Relaxed structures: Ta17VN18

A second V atom was put on Ta sites at different distances from the first, in V-doped TaN. All runs used one cell of 36 atoms, in which the atoms and the lattice relaxed.

Ta17VN18 (R3m), relaxed in r2SCAN:
{"group": "R3m", "cell": {"a": 8.784, "c": 17.233}, "sites": [["N", "9b", 0.1106, 0.5553, 0.9169], ["N", "9b", 0.1106, 0.2212, 0.749], ["N", "9b", 0.1106, 0.2213, 0.5844], ["N", "9b", 0.1108, 0.5554, 0.7496], ["N", "9b", 0.111, 0.5555, 0.0835], ["N", "9b", 0.111, 0.2221, 0.9166], ["Ta", "3a", 0, 0, 0.1666], ["Ta", "3a", 0, 0, 0.3337], ["Ta", "3a", 0, 0, 0.502], ["Ta", "3a", 0, 0, 0.8314], ["Ta", "3a", 0, 0, 0.9996], ["Ta", "18c", 0, 0.3335, 0.1667], ["Ta", "18c", 0.0008, 0.3317, 0.6667], ["V", "3a", 0, 0, 0.6667]]}

Ta17VN18 (R3m), relaxed in PBEsol:
{"group": "R3m", "cell": {"a": 8.746, "c": 17.151}, "sites": [["N", "9b", 0.1103, 0.2205, 0.0822], ["N", "9b", 0.1103, 0.2206, 0.9178], ["N", "9b", 0.1107, 0.5553, 0.2502], ["N", "9b", 0.1107, 0.5554, 0.083], ["N", "9b", 0.1111, 0.2221, 0.2499], ["N", "9b", 0.1111, 0.2222, 0.7502], ["Ta", "3a", 0, 0, 0.1649], ["Ta", "3a", 0, 0, 0.333], ["Ta", "3a", 0, 0, 0.4999], ["Ta", "3a", 0, 0, 0.667], ["Ta", "3a", 0, 0, 0.8352], ["Ta", "18c", 0, 0.3336, 0.5], ["Ta", "18c", 0.0006, 0.3316, 0], ["V", "3a", 0, 0, 0]]}

Ta8VN9 (R3m), close pair, relaxed in r2SCAN:
{"group": "R3m", "cell": {"a": 8.756, "c": 17.166}, "sites": [["N", "9b", 0.1097, 0.2194, 0.9167], ["N", "9b", 0.1102, 0.5551, 0.0832], ["N", "9b", 0.1104, 0.5552, 0.2504], ["N", "9b", 0.1106, 0.2213, 0.0824], ["N", "9b", 0.1108, 0.2216, 0.751], ["N", "9b", 0.1109, 0.5555, 0.9162], ["Ta", "3a", 0, 0, 0.1645], ["Ta", "3a", 0, 0, 0.3329], ["Ta", "3a", 0, 0, 0.5003], ["Ta", "3a", 0, 0, 0.6689], ["Ta", "18c", 0.0006, 0.3313, 0], ["Ta", "18c", 0.0009, 0.3315, 0.8334], ["V", "3a", 0, 0, 0.8352], ["V", "3a", 0, 0, 0.9982]]}

Ta8VN9 (R3m), close pair, relaxed in PBEsol:
{"group": "R3m", "cell": {"a": 8.717, "c": 17.084}, "sites": [["N", "9b", 0.1089, 0.2178, 0.9167], ["N", "9b", 0.1102, 0.5551, 0.0832], ["N", "9b", 0.1103, 0.2206, 0.0823], ["N", "9b", 0.1104, 0.2208, 0.7512], ["N", "9b", 0.1107, 0.5553, 0.2504], ["N", "9b", 0.1108, 0.5554, 0.9162], ["Ta", "3a", 0, 0, 0.1646], ["Ta", "3a", 0, 0, 0.3329], ["Ta", "3a", 0, 0, 0.5002], ["Ta", "3a", 0, 0, 0.6688], ["Ta", "18c", 0.0004, 0.3312, 0], ["Ta", "18c", 0.0008, 0.3314, 0.8334], ["V", "3a", 0, 0, 0.8351], ["V", "3a", 0, 0, 0.9984]]}

Ta8VN9 (Cc), middle pair, relaxed in r2SCAN:
{"group": "Cc", "cell": {"a": 12.504, "b": 8.758, "c": 7.635, "beta": 114.67}, "sites": [["N", "4a", 0.0549, 0.0834, 0.861], ["N", "4a", 0.0555, 0.2502, 0.3612], ["N", "4a", 0.0573, 0.4169, 0.8611], ["N", "4a", 0.2223, 0.0837, 0.6942], ["N", "4a", 0.2223, 0.4173, 0.6948], ["N", "4a", 0.2229, 0.2513, 0.1934], ["N", "4a", 0.3873, 0.4176, 0.5285], ["N", "4a", 0.3881, 0.251, 0.0281], ["N", "4a", 0.3895, 0.0836, 0.5276], ["Ta", "4a", 0.0828, 0.0834, 0.1669], ["Ta", "4a", 0.0841, 0.2517, 0.6682], ["Ta", "4a", 0.0861, 0.4183, 0.1664], ["Ta", "4a", 0.2504, 0.2523, 0.5008], ["Ta", "4a", 0.2505, 0.0854, 0.0007], ["Ta", "4a", 0.4134, 0.4171, 0.8329], ["Ta", "4a", 0.4155, 0.2505, 0.3311], ["Ta", "4a", 0.4172, 0.0834, 0.8331], ["V", "4a", 0.25, 0.4168, 0.0001]]}

Ta8VN9 (Cc), middle pair, relaxed in PBEsol:
{"group": "Cc", "cell": {"a": 12.446, "b": 8.719, "c": 7.6, "beta": 114.65}, "sites": [["N", "4a", 0.0549, 0.0833, 0.8611], ["N", "4a", 0.0554, 0.2501, 0.3611], ["N", "4a", 0.0578, 0.4168, 0.8618], ["N", "4a", 0.2223, 0.0836, 0.6941], ["N", "4a", 0.2225, 0.4177, 0.6951], ["N", "4a", 0.2228, 0.2517, 0.1928], ["N", "4a", 0.387, 0.4182, 0.5284], ["N", "4a", 0.3878, 0.2516, 0.0279], ["N", "4a", 0.3895, 0.0836, 0.5276], ["Ta", "4a", 0.0828, 0.0834, 0.1668], ["Ta", "4a", 0.0841, 0.2516, 0.6682], ["Ta", "4a", 0.086, 0.4182, 0.1666], ["Ta", "4a", 0.2503, 0.2523, 0.5006], ["Ta", "4a", 0.2504, 0.0854, 0.0006], ["Ta", "4a", 0.4136, 0.4172, 0.8329], ["Ta", "4a", 0.4156, 0.2507, 0.3312], ["Ta", "4a", 0.4171, 0.0834, 0.8331], ["V", "4a", 0.2501, 0.4168, 0.0002]]}

Ta8VN9 (R3m), far pair, relaxed in r2SCAN:
{"group": "R3m", "cell": {"a": 8.757, "c": 17.158}, "sites": [["N", "9b", 0.1104, 0.2208, 0.5844], ["N", "9b", 0.1106, 0.2211, 0.4158], ["N", "9b", 0.1106, 0.5553, 0.7497], ["N", "9b", 0.1107, 0.2214, 0.7486], ["N", "9b", 0.1107, 0.5554, 0.5835], ["N", "9b", 0.1109, 0.2217, 0.2513], ["Ta", "3a", 0, 0, 0.1686], ["Ta", "3a", 0, 0, 0.5001], ["Ta", "3a", 0, 0, 0.8313], ["Ta", "3a", 0, 0, 0], ["Ta", "18c", 0.0002, 0.3335, 0.1667], ["Ta", "18c", 0.0024, 0.3342, 0.3333], ["V", "3a", 0, 0, 0.3337], ["V", "3a", 0, 0, 0.6663]]}

Ta8VN9 (R3m), far pair, relaxed in PBEsol:
{"group": "R3m", "cell": {"a": 8.719, "c": 17.076}, "sites": [["N", "9b", 0.1101, 0.2202, 0.9178], ["N", "9b", 0.1101, 0.2203, 0.749], ["N", "9b", 0.1104, 0.2208, 0.0818], ["N", "9b", 0.1105, 0.2209, 0.5847], ["N", "9b", 0.1107, 0.5554, 0.0831], ["N", "9b", 0.1108, 0.5554, 0.9168], ["Ta", "3a", 0, 0, 0.1648], ["Ta", "3a", 0, 0, 0.3333], ["Ta", "3a", 0, 0, 0.5018], ["Ta", "3a", 0, 0, 0.8334], ["Ta", "18c", 0.0003, 0.3336, 0.5], ["Ta", "18c", 0.0023, 0.3341, 0.6667], ["V", "3a", 0, 0, 0.667], ["V", "3a", 0, 0, 0.9996]]}
